Relaxed structures: La8CuSn2

Films of La8CuSn2 with (010) faces were cut to different thicknesses. Each has the bulk's composition, and bare surfaces. Indices refer to the conventional cell of the ordered crystal (P-1). The in-plane lattice was held at the bulk's, and all atoms relaxed.

The (010) surface of La8CuSn2 (P-1), 6.4 Å film, relaxed in PBEsol:
11
Lattice="10.0373 0.0007 0 -1.3971 5.1225 0 0 0 18.7647" pbc="T T F"
La 3.855 1.049 6.979
Sn 7.043 1.935 7.689
La 0.935 3.006 8.037
La 4.65 4.03 8.021
La 8.112 4.978 8.08
Cu 2.163 0.594 9.382
La 4.854 1.333 10.684
La 8.317 2.281 10.744
La 1.995 3.305 10.728
Sn 5.924 4.377 11.076
La 0.472 0.139 11.785

The (010) surface of La8CuSn2 (P-1), 6.4 Å film, relaxed in r2SCAN:
11
Lattice="10.4446 0.1168 0 -1.3946 5.0989 0 0 0 18.7647" pbc="T T F"
La 4.109 1.122 6.98
Sn 7.383 2.02 7.561
La 1.106 3.041 7.984
La 8.557 5.081 7.975
La 4.968 4.096 8.107
Cu 2.258 0.618 9.382
La 8.598 2.356 10.657
La 5.009 1.371 10.79
La 2.015 3.294 10.781
Sn 6.183 4.432 11.204
La 0.407 0.114 11.785

The (010) surface of La8CuSn2 (P-1), 12.9 Å film, relaxed in PBEsol:
22
Lattice="10.0373 0.0007 0 -1.3971 5.1225 0 0 0 25.1903" pbc="T T F"
La 3.061 0.842 6.894
Sn 7.521 2.06 7.521
La 4.988 4.121 7.743
La 0.866 2.991 7.915
La 7.842 4.899 8.829
Cu 1.959 0.539 9.443
La 5.023 1.376 9.654
La 2.029 3.312 10.719
La 8.18 2.238 11.104
Sn 5.394 4.229 11.181
La 1.452 0.403 12.312
La 5.038 1.379 12.878
Sn -0.302 2.675 14.01
La 6.95 4.667 14.086
La 3.064 3.592 14.472
La 1.467 0.406 15.536
Cu 4.53 1.243 15.747
La 7.288 2.006 16.361
La 4.227 3.913 17.276
La 0.105 2.783 17.447
Sn 7.609 4.845 17.67
La 3.429 0.94 18.296

The (010) surface of La8CuSn2 (P-1), 12.9 Å film, relaxed in r2SCAN:
22
Lattice="10.4446 0.1168 0 -1.3946 5.0989 0 0 0 25.1903" pbc="T T F"
La 3.208 0.878 6.725
La 5.313 4.194 7.39
Sn 7.953 2.176 7.533
La 0.98 3.009 7.759
La 8.325 5.018 8.929
Cu 2.124 0.582 9.353
La 5.29 1.445 9.54
La 2.191 3.341 10.616
Sn 5.662 4.288 11.094
La 8.566 2.341 11.164
La 1.556 0.428 12.342
La 5.218 1.426 12.848
La 7.258 4.729 14.026
Sn -0.283 2.666 14.096
La 3.188 3.612 14.574
La 1.484 0.409 15.65
Cu 4.65 1.272 15.837
La 7.499 2.052 16.261
La 4.399 3.944 17.431
Sn 7.871 4.894 17.657
La 0.067 2.759 17.8
La 3.566 0.977 18.466

The (010) surface of La8CuSn2 (P-1), 19.3 Å film, relaxed in PBEsol:
33
Lattice="10.0373 0.0007 0 -1.3971 5.1225 0 0 0 31.6158" pbc="T T F"
La 3.111 0.849 6.872
Sn 7.558 2.067 7.54
La 5.029 4.129 7.735
La 0.881 2.991 7.845
La 7.873 4.905 8.868
Cu 1.993 0.547 9.414
La 5.046 1.381 9.661
La 2.057 3.317 10.623
La 8.221 2.248 11.12
Sn 5.397 4.229 11.185
La 1.526 0.419 12.324
La 5.072 1.385 12.943
Sn -0.188 2.7 14.014
La 7.065 4.692 13.98
La 3.062 3.594 14.327
La 1.466 0.398 15.655
Cu 4.327 1.188 15.808
La 7.188 1.978 15.96
La 4.194 3.905 17.289
La 0.191 2.807 17.636
Sn 7.445 4.799 17.602
La 3.582 0.991 18.673
La 7.127 1.957 19.292
Sn 1.859 3.27 20.431
La 0.433 0.128 20.495
La 5.199 4.181 20.993
La 3.607 0.995 21.954
Cu 6.661 1.829 22.202
La -0.616 2.594 22.748
La 6.375 4.507 23.771
La 2.227 3.369 23.881
Sn 1.095 0.309 24.076
La 5.543 1.527 24.744

The (010) surface of La8CuSn2 (P-1), 19.3 Å film, relaxed in r2SCAN:
33
Lattice="10.4446 0.1168 0 -1.3946 5.0989 0 0 0 31.6158" pbc="T T F"
La 3.29 0.899 6.597
La 5.402 4.218 7.251
Sn 8.046 2.2 7.436
La 1.061 3.029 7.641
La 8.406 5.039 8.851
Cu 2.212 0.604 9.232
La 5.383 1.473 9.431
La 2.317 3.373 10.43
Sn 5.744 4.312 10.996
La 8.703 2.381 11.073
La 1.68 0.461 12.256
La 5.315 1.453 12.802
La 7.444 4.778 13.82
Sn -0.142 2.702 14.042
La 3.197 3.616 14.352
La 1.556 0.425 15.727
Cu 4.516 1.236 15.808
La 7.476 2.048 15.889
La 4.441 3.956 17.264
Sn 7.779 4.869 17.574
La 0.193 2.794 17.796
La 3.717 1.019 18.814
La 7.352 2.011 19.359
La 0.329 0.092 20.543
Sn 1.893 3.26 20.62
La 5.32 4.198 21.186
La 3.649 1 22.185
Cu 6.82 1.869 22.384
La 9.676 2.649 22.765
La 6.577 4.542 23.975
Sn 0.985 0.272 24.179
La 2.236 3.354 24.365
La 5.741 1.574 25.019
